Computed properties of CrRu5 (Amm2)

The starting structure is a calculated one from the Alexandria database (agm003203680).

How was it computed?
The geometry is from r2SCAN (VASP, 450 eV cutoff) under symmetry constraints. Values from PBEsol (Quantum ESPRESSO) and the machine-learned potential MACE-MPA-0 follow a separate relaxation.

Computing times, on virtual CPUs of a shared AMD EPYC server
Method | k-points | One run
r2SCAN (VASP) | 13×9×13 | not given
r2SCAN (GPAW) | 13×9×13 | 14 min on 8 CPUs
PBEsol (Quantum ESPRESSO) | 13×9×13 | not given
v2-sregTM (VASP) | 13×9×13 | not given
LAK (VASP) | 13×9×13 | not given
MACE-MPA-0 | n/a | under 1 s on 1 CPU
One run is the wall time to compute the 6-atom cell from scratch, at fixed geometry with those k-points, plus any analysis of its bands, orbitals and charges, which differs between methods.

The properties listed below are for a state with no moment on Cr. The density of states is a broadened average over interpolated bands, and can be 20% or more from the value at the Fermi level itself.

Where are the atoms?
Orthorhombic, Amm2 (No. 38), with a = 4.236 Å, b = 2.694 Å, c = 13.912 Å
Cr 2a (0, 0, 0.9998)
Ru 2a (0, 0, 0.6647), 2a (0, 0, 0.3376), 2b (1/2, 0, 0.8915), 2b (1/2, 0, 0.5533), 2b (1/2, 0, 0.2217)

What is known of its stability?
At 0 K, MACE-MPA-0 finds no imaginary vibration in a supercell of 48 atoms. In r2SCAN it is unstable against its elements.

What does the calculation predict?
Method | Formation energy (eV/atom) | Volume per atom (Å³) | Bulk modulus (GPa) | Density of states within 0.4 eV of E_F (states/eV per atom)
r2SCAN | 0.074 | 13.23 | n/a | 0.92
PBEsol | 0.014 | 13.01 | n/a | 0.93
MACE-MPA-0 | 0.022 | 13.63 | 321 | n/a

It has no band gap in r2SCAN, and the states at the Fermi level are mainly Ru d and Cr d.